Computed properties of Cs4RbLiO2Se (P4/mmm)

This crystal was built from Cs4RbCuO2Se (P4/mmm) by replacing Cu by Li.

VASP relaxed the cell in HSE06, with PBE PAW potentials (Li_sv, O, Se, Rb_sv, Cs_sv), a 520 eV cutoff, Gaussian smearing of 0.02 eV, 25% exact exchange screened at 0.2 1/Å, and energies, forces and stresses corrected to twice the k-points along each axis by r2SCAN's change. A copy was also relaxed with r2SCAN (VASP), the machine-learned potential SevenNet-l3i5 and PBEsol (Quantum ESPRESSO).

Computing times, on virtual CPUs of a shared AMD EPYC server
Method | k-points | One run
HSE06 (VASP) | 3×3×2 | not given
PBEsol (Quantum ESPRESSO) | 5×5×3 | 1.9 min on 6 CPUs
r2SCAN (VASP) | 5×5×3 | not given
HSEsol (VASP) | 3×3×2 | not given
SevenNet-l3i5 | n/a | under 1 s on 1 CPU
One run is the wall time to compute the 9-atom cell from scratch, at fixed geometry with those k-points, plus any analysis of its bands, orbitals and charges, which differs between methods. Semilocal runs correct the energies, forces and stresses of HSE06 (VASP) for a coarse k-mesh, and a single run's time leaves them out.

The HSE06 k-mesh is coarse, which can put its gap about 0.05 eV off.

The crystal is tetragonal, P4/mmm (No. 123), with a = 5.822 Å, c = 9.355 Å. Its sites are O 2g (0, 0, 0.311); Li 1b (0, 0, 1/2); Se 1c (1/2, 1/2, 0); Rb 1a (0, 0, 0); Cs 4i (0, 1/2, 0.255). Cs has 2 O at 2.96 and 2 Se at 3.77 Å.

Property | HSE06 | r2SCAN | SevenNet-l3i5 | PBEsol
Band gap (eV) | 1.89 | 1.15 | n/a | n/a
Formation energy (eV/atom) | −1.132 | −1.283 | −1.113 | −1.165
Volume per atom (Å³) | 35.23 | 35.23 | 36.24 | 33.57
Bulk modulus (GPa) | n/a | n/a | 19 | n/a
Harmonic-mean electron mass (m_e) | n/a | 0.397 | n/a | n/a

In HSE06 the gap is nearly direct; the valence edge is mainly O p.

At 0 K, SevenNet-l3i5 finds a vibration that is very soft or unstable.